Sn3Si2C3 (Amm2)

Sn3Si2C3 was derived from Ge3Si2C3 (Amm2; itself made from C by substitution) by replacing Ge by Sn.

Structure relaxed by PBE in the program VASP. Relaxed separately: the machine-learned potential PET-OMAD-S.

Computing times, on virtual CPUs of a shared server
Method | k-points | One run
PBE (VASP) | 11×7×7 | 4.2 min on 2 CPUs
PET-OMAD-S | n/a | under 1 s on 1 CPU
One run is the wall time to compute the 8-atom cell from scratch, at fixed geometry with those k-points, plus any analysis of its bands, orbitals and charges, which differs between methods.

A machine-learned potential finds that this structure, once disturbed, distorts and gains at least 139 meV per atom. The density of states is a broadened average over interpolated bands, and can be 20% or more from the value at the Fermi level itself. The formation energy's elemental references include diamond-cubic C.

The crystal is orthorhombic, Amm2 (No. 38), with a = 3.432 Å, b = 6.206 Å, c = 13.924 Å. Its sites are C 4e (1/2, 0.206, 0.2722), 2b (1/2, 0, 0.3239); Si 2a (0, 0, 0.0144), 2a (0, 0, 0.4161); Sn 4d (0, 0.269, 0.1672), 2b (1/2, 0, 0.8668).

Formation energy (eV/atom): PBE gives 0.831, PET-OMAD-S gives 0.812
Volume per atom (Å³): PBE gives 18.54, PET-OMAD-S gives 17.59
Density of states at E_F (states/eV per atom): PBE gives 0.37
Highest phonon at Γ (cm⁻¹): PET-OMAD-S gives 1077

It has no band gap in PBE.

At 0 K, local-orbital PBE in the program CP2K finds it unstable, with imaginary vibration at the zone centre (down to 78i cm⁻¹). In PBE it is unstable against its elements.